Relaxed structures: ScAl3C3

In ScAl3C3, every Sc atom was replaced by Dy or Lu. Each began in the structure of ScAl3C3, and the atoms and the lattice relaxed within its symmetry.

LuAl3C3 (P63/mmc), relaxed in PBE (GPAW):
{"group": "P6_3/mmc", "cell": {"a": 3.408, "c": 17.148}, "sites": [["Al", "2d", "1/3", "2/3", 0.75], ["Al", "4f", "1/3", "2/3", 0.1318], ["C", "2c", "1/3", "2/3", 0.25], ["C", "4f", "1/3", "2/3", 0.5902], ["Lu", "2a", 0, 0, 0]]}
